Crystal record: Au3Ag2Sn (R32)

Au3Ag2Sn was modelled from Au3In2Sn (R32; itself made from Au5Sn by substitution) by replacing In by Ag.

Our DFT code relaxed the cell in r2SCAN, with our DFT code's soft PAW datasets, plane waves to 500 eV, Gaussian smearing of 0.1 eV. A copy was also relaxed with the hybrid HSE06 (our DFT code).

Computing times, on virtual CPUs of a shared AMD EPYC server
Method | k-points | One run
r2SCAN (our DFT code) | 8×8×8 | 67 s on 1 CPU
r2SCAN (VASP) | 8×8×8 | not given
TM (VASP) | 8×8×8 | not given
r2SCAN+SOC (our DFT code) | 8×8×8 | 73 s on 2 CPUs
HSE06 (our DFT code) | 7×7×7 | 51 s on 6 CPUs
HSEsol+SOC (our DFT code) | 7×7×7 | 2.9 min on 16 CPUs
One run is the wall time to compute the 6-atom cell from scratch, at fixed geometry with those k-points, plus any analysis of its bands, orbitals and charges, which differs between methods.

The cell's proportions changed by 59% as it relaxed. The plasma energy is the unscreened one, from the bands' slopes on the Fermi surface, which was sampled on a fine grid of its own, and not on the k-mesh. It is not the plasmon's energy, which is shifted by transitions between bands. Among metals that have been measured, Drude fits to optical data mostly come within 10% of such values for simple and noble metals. They are up to about 40% lower for transition metals and their compounds, and lower still for strongly correlated ones. The mean over directions is a root mean square. Spin-orbit coupling can matter with Au: in tests on metals with 5d elements, it lowered the plasma energy by 5% typically and 17% at most. The product ρλ of resistivity and mean free path follows from the Fermi surface alone, which was sampled on a fine grid of its own, and not on the k-mesh. It assumes one mean free path λ for all electrons, and gives neither ρ nor λ by itself. The smaller it is, the less resistivity a thin film's or wire's surfaces add. As a guide to real films it is rough: among metals that have been measured, fits to resistivity against thickness match it for some, and are larger for most, at times tenfold. The mean over directions is a harmonic one. Spin-orbit coupling can matter with Au: in tests on W and Pt, it raised ρλ by 10 to 25%. HSE06 tends to make a metal's bands too wide and its moments too large, so a GGA is often nearer to measurement.

{"space_group": "R32 (No. 155, hexagonal axes)", "abc_angstrom": [5.129, 5.129, 14.437], "angles": [90, 90, 120], "sites": [["Ag", "6c", 0, 0, 0.3309], ["Sn", "3a", 0, 0, 0], ["Au", "9e", 0, 0.6726, 0.5]]}

At 0 K, PBEsol in our DFT code finds no imaginary vibration in a supercell of 48 atoms.

Method | Formation energy (eV/atom) | Volume per atom (Å³) | Drude plasma energy (mean over directions), in eV | Resistivity times mean free path, ρλ (mean over directions), in 10⁻¹⁶ Ω m²
r2SCAN | −0.030 | 18.28 | 5.58 | 15.1
HSE06 | −0.052 | 18.35 | n/a | n/a

It has no band gap in r2SCAN. It has none in HSE06 or HSEsol+SOC either.